Relaxed structures from a DFT study of 3C-SiC (F-43m) with Te on 1.56% of the C sites (7.6×10²⁰ cm⁻³); periodic array of neutral dopants, at the undoped r2SCAN lattice

They can include metastable forms, forms that only their symmetry keeps from distorting, and reference structures, such as a clean host or a free molecule. Many lattices were held, and may come from another functional.

A doped cell (63 C, 64 Si and 1 Te atoms), relaxed in r2SCAN on the undoped crystal's lattice:
128
Lattice="0 8.7134 8.7134 8.7134 0 8.7134 8.7134 8.7134 0" pbc="T T T"
C 1.096 1.143 1.143
C 3.27 3.271 1.092
C 5.443 5.443 1.092
C 7.571 7.617 1.143
Si 4.357 2.179 2.179
Si 6.535 4.356 2.179
Si 8.71 6.532 2.201
Si 10.895 8.717 2.201
C 3.27 1.092 3.271
C 1.098 3.268 3.268
C 5.446 3.268 3.268
C 3.27 5.443 3.264
C 7.622 5.443 3.271
C 5.446 7.615 3.268
C 9.803 7.624 3.271
C 7.621 9.805 3.274
Si 6.535 2.179 4.356
Si 4.357 4.356 4.356
Si 8.711 4.36 4.36
Si 6.539 6.532 4.36
Si 10.894 6.532 4.364
Si 8.711 8.716 4.364
Si 13.066 8.716 4.36
Si 6.536 10.891 4.357
Si 10.894 10.888 4.36
C 5.443 1.092 5.443
C 3.27 3.264 5.443
C 7.622 3.271 5.443
C 1.096 5.392 5.392
C 5.449 5.443 5.443
C 9.802 5.446 5.446
C 3.321 7.617 5.392
C 7.624 7.623 5.446
C 11.981 7.625 5.446
C 5.452 9.805 5.443
C 9.803 9.803 5.446
C 7.621 11.974 5.443
Si 8.71 2.201 6.532
Si 6.539 4.36 6.532
Si 10.894 4.364 6.532
Si 4.379 6.532 6.532
Si 8.713 6.535 6.535
Si 13.063 6.532 6.532
Si 6.542 8.716 6.532
Si 10.892 8.713 6.535
Si 15.226 8.717 6.532
Si 8.711 10.885 6.532
Si 13.066 10.888 6.532
Si 10.895 13.047 6.532
C 7.571 1.143 7.617
C 5.446 3.268 7.615
C 9.803 3.271 7.624
C 3.321 5.392 7.617
C 7.624 5.446 7.623
C 11.981 5.446 7.625
Te 1.089 7.624 7.624
C 5.45 7.624 7.624
C 9.803 7.624 7.624
C 14.155 7.624 7.624
C 7.624 9.803 7.625
C 11.981 9.803 7.623
C 3.321 9.856 7.631
C 5.446 11.981 7.633
C 9.803 11.977 7.624
C 7.571 14.106 7.631
Si 10.895 2.201 8.717
Si 8.711 4.364 8.716
Si 13.066 4.36 8.716
Si 6.542 6.532 8.716
Si 10.892 6.535 8.713
Si 15.226 6.532 8.717
Si 4.379 8.717 8.717
Si 8.713 8.713 8.713
Si 13.063 8.716 8.716
Si 6.539 10.888 8.716
Si 10.894 10.885 8.716
Si 15.213 10.927 8.721
Si 8.71 13.047 8.717
Si 13.105 13.035 8.721
Si 17.159 8.981 8.981
Si 11.159 14.981 8.981
C 7.621 3.274 9.805
C 5.452 5.443 9.805
C 9.803 5.446 9.803
C 7.624 7.625 9.803
C 11.981 7.623 9.803
C 5.449 9.805 9.805
C 9.802 9.803 9.803
C 14.153 9.805 9.805
C 7.622 11.978 9.805
C 11.984 11.974 9.805
C 3.321 7.631 9.856
C 9.796 14.106 9.856
Si 6.536 4.357 10.891
Si 10.894 4.36 10.888
Si 8.711 6.532 10.885
Si 13.066 6.532 10.888
Si 6.539 8.716 10.888
Si 10.894 8.716 10.885
Si 15.213 8.721 10.927
Si 8.711 10.888 10.888
Si 13.07 10.891 10.891
Si 17.419 10.927 10.927
Si 10.899 13.035 10.927
Si 13.105 15.241 10.927
C 7.621 5.443 11.974
C 5.446 7.633 11.981
C 9.803 7.624 11.977
C 7.622 9.805 11.978
C 11.984 9.805 11.974
C 9.793 11.981 11.981
C 14.159 11.981 11.981
C 11.984 14.156 11.987
Si 10.895 6.532 13.047
Si 8.71 8.717 13.047
Si 13.105 8.721 13.035
Si 10.899 10.927 13.035
Si 17.419 13.035 13.035
Si 15.213 15.241 13.035
Si 13.07 13.071 13.071
C 7.571 7.631 14.106
C 9.796 9.856 14.106
C 11.984 11.987 14.156
C 14.153 14.156 14.156
Si 11.159 8.981 14.981
Si 17.159 14.981 14.981
Si 13.105 10.927 15.241
Si 15.213 13.035 15.241
